Relaxed structures: AuAg2CuIn

Hydrostatic pressure was applied to AuAg2CuIn. The atoms and the lattice relaxed at each pressure.

AuAg2CuIn (R3m), unstable to distortion according to a learned potential, relaxed in PBEsol (VASP):
{"group": "R3m", "cell": {"a": 2.962, "c": 33.371}, "sites": [["Ag", "3a", 0, 0, 0.1975], ["Ag", "3a", 0, 0, 0.796], ["Au", "3a", 0, 0, 0.5996], ["Cu", "3a", 0, 0, 0.4021], ["In", "3a", 0, 0, 0.0049]]}

AuAg2CuIn (R3m), at 2 GPa, relaxed in r2SCAN (VASP):
{"group": "R3m", "cell": {"a": 2.983, "c": 33.404}, "sites": [["Ag", "3a", 0, 0, 0.1975], ["Ag", "3a", 0, 0, 0.7957], ["Au", "3a", 0, 0, 0.6], ["Cu", "3a", 0, 0, 0.4018], ["In", "3a", 0, 0, 0.005]]}

AuAg2CuIn (R3m), at 2 GPa, relaxed in PBEsol (VASP):
{"group": "R3m", "cell": {"a": 2.942, "c": 33.267}, "sites": [["Ag", "3a", 0, 0, 0.1974], ["Ag", "3a", 0, 0, 0.796], ["Au", "3a", 0, 0, 0.5996], ["Cu", "3a", 0, 0, 0.4021], ["In", "3a", 0, 0, 0.0049]]}

AuAg2CuIn (R3m), at 4 GPa, relaxed in r2SCAN (VASP):
{"group": "R3m", "cell": {"a": 2.963, "c": 33.293}, "sites": [["Ag", "3a", 0, 0, 0.1974], ["Ag", "3a", 0, 0, 0.7957], ["Au", "3a", 0, 0, 0.6], ["Cu", "3a", 0, 0, 0.4018], ["In", "3a", 0, 0, 0.0051]]}

AuAg2CuIn (R3m), at 4 GPa, relaxed in PBEsol (VASP):
{"group": "R3m", "cell": {"a": 2.923, "c": 33.166}, "sites": [["Ag", "3a", 0, 0, 0.204], ["Ag", "3a", 0, 0, 0.8027], ["Au", "3a", 0, 0, 0.4004], ["Cu", "3a", 0, 0, 0.5979], ["In", "3a", 0, 0, 0.995]]}

AuAg2CuIn (R3m), at 6 GPa, relaxed in r2SCAN (VASP):
{"group": "R3m", "cell": {"a": 2.943, "c": 33.204}, "sites": [["Ag", "3a", 0, 0, 0.2043], ["Ag", "3a", 0, 0, 0.8026], ["Au", "3a", 0, 0, 0.4], ["Cu", "3a", 0, 0, 0.5982], ["In", "3a", 0, 0, 0.9949]]}

AuAg2CuIn (R3m), at 6 GPa, relaxed in PBEsol (VASP):
{"group": "R3m", "cell": {"a": 2.906, "c": 33.069}, "sites": [["Ag", "3a", 0, 0, 0.1973], ["Ag", "3a", 0, 0, 0.796], ["Au", "3a", 0, 0, 0.5997], ["Cu", "3a", 0, 0, 0.402], ["In", "3a", 0, 0, 0.005]]}
